Relaxed structures: ZnSn2O3

In a sheet of ZnSn2O3, every Sn atom was replaced by Cu, Ge or Pb. Each began in the structure of ZnSn2O3, and the atoms and the in-plane lattice relaxed within its symmetry.

A sheet of ZnCu2O3, relaxed in PBE:
12
Lattice="5.5536 0 0 -2.7768 8.3042 0 0 0 15.2618" pbc="T T F"
Zn 2.777 4.152 7.433
Cu 0 1.367 7.484
Cu 0 6.937 7.484
O 1.388 0 7.631
O 4.165 0 7.631
O 1.388 2.735 7.631
O 4.165 2.735 7.631
O -1.388 5.569 7.631
O 1.388 5.569 7.631
Cu 2.777 1.367 7.778
Zn 0 4.152 7.829
Cu 2.777 6.937 7.778

A sheet of ZnGe2O3, unstable to distortion according to a learned potential, relaxed in PBE:
12
Lattice="5.2876 0 0 -2.6438 8.0117 0 0 0 15.1812" pbc="T T F"
Ge 0 1.301 6.579
Ge 0 6.711 6.579
Zn 2.644 4.006 7.127
O 1.322 0 7.591
O 3.966 0 7.591
O 1.322 2.569 7.591
O 3.966 2.569 7.591
O -1.322 5.443 7.591
O 1.322 5.443 7.591
Zn 0 4.006 8.054
Ge 2.644 1.301 8.602
Ge 2.644 6.711 8.602

A sheet of ZnPb2O3, unstable to distortion according to a learned potential, relaxed in PBE:
12
Lattice="5.685 0 0 -2.8425 8.5976 0 0 0 15.3559" pbc="T T F"
Pb 0 1.434 6.482
Pb 0 7.164 6.482
Zn 2.842 4.299 7.386
O 1.421 0 7.678
O 4.264 0 7.678
O 1.421 2.899 7.678
O 4.264 2.899 7.678
O -1.421 5.698 7.678
O 1.421 5.698 7.678
Zn 0 4.299 7.97
Pb 2.842 1.434 8.874
Pb 2.842 7.164 8.874

A sheet of ZnPb2O3, held on the lattice of ZnSn2O3, relaxed in PBE:
12
Lattice="5.5087 0 0 -2.7543 8.3087 0 0 0 15.2859" pbc="T T F"
Pb 0 1.373 6.388
Pb 0 6.936 6.388
Zn 2.754 4.154 7.276
O 1.377 0 7.643
O 4.131 0 7.643
O 1.377 2.769 7.643
O 4.131 2.769 7.643
O -1.377 5.54 7.643
O 1.377 5.54 7.643
Zn 0 4.154 8.01
Pb 2.754 1.373 8.898
Pb 2.754 6.936 8.898
